Computed properties of CaMnSSe (Cm)

CaMnSSe was derived from CdMnSSe (Cm; itself made from MnS by substitution) by replacing Cd by Ca.

PBEsol: plane-wave DFT (GPAW), gave the structure
PET-OMat-S: machine-learned potential, relaxed for itself

Computing times, on virtual CPUs of a shared server
Method | k-points | One run
PBEsol (GPAW) | 7×4×4 | 3.2 min on 4 CPUs
PET-OMat-S | n/a | under 1 s on 1 CPU
One run is the wall time to compute the 8-atom cell from scratch, at fixed geometry with those k-points, plus any analysis of its bands, orbitals and charges, which differs between methods.

The relaxed crystal lies within 0.1 Å of the higher symmetry R3m. In a test of crystals so near a higher symmetry, about one in twenty had stopped over 1 meV per atom short of its minimum. The formation energy's elemental references include antiferromagnetic fcc Mn and the S8 molecule. Bulk CaMnSSe was computed with one antiparallel order, which can lower its symmetry. At its relaxed geometry under PBEsol, the parallel order ends about 35 meV per magnetic atom higher, and no other order was tried.

data_CaMnSSe
_symmetry_space_group_name_H-M 'Cm'
_symmetry_Int_Tables_number 8
_cell_length_a 6.768
_cell_length_b 3.879
_cell_length_c 6.67
_cell_angle_alpha 90
_cell_angle_beta 109.99
_cell_angle_gamma 90
loop_
_atom_site_label
_atom_site_fract_x
_atom_site_fract_y
_atom_site_fract_z
S1 0.2391 0 0.7241
Mn1 0.5048 0 0.5108
Se1 0.7608 0 0.2781
Ca1 0.9952 0 0.987

Ca has 3 S at 2.79 and 3 Se at 2.89 to 2.90 Å; Mn has 3 S at 2.60 to 2.65 and 3 Se at 2.67 to 2.69 Å.

Property | PBEsol | PET-OMat-S
Band gap (eV) | 0.50 | n/a
Formation energy (eV/atom) | −1.175 | −1.232
Volume per atom (Å³) | 20.57 | 21.69
Bulk modulus (GPa) | n/a | 61
Harmonic-mean electron mass (m_e) | 0.607 | n/a
Harmonic-mean hole mass (m_e) | 0.50 | n/a

In PBEsol the gap is indirect; the valence edge is mainly Mn d and Se p; the conduction edge is mainly Mn d. Local-orbital PBE in the program CP2K disagrees on the band gap, giving 0.80 eV.

At 0 K, PET-OMat-S finds no imaginary vibration in a supercell of 64 atoms.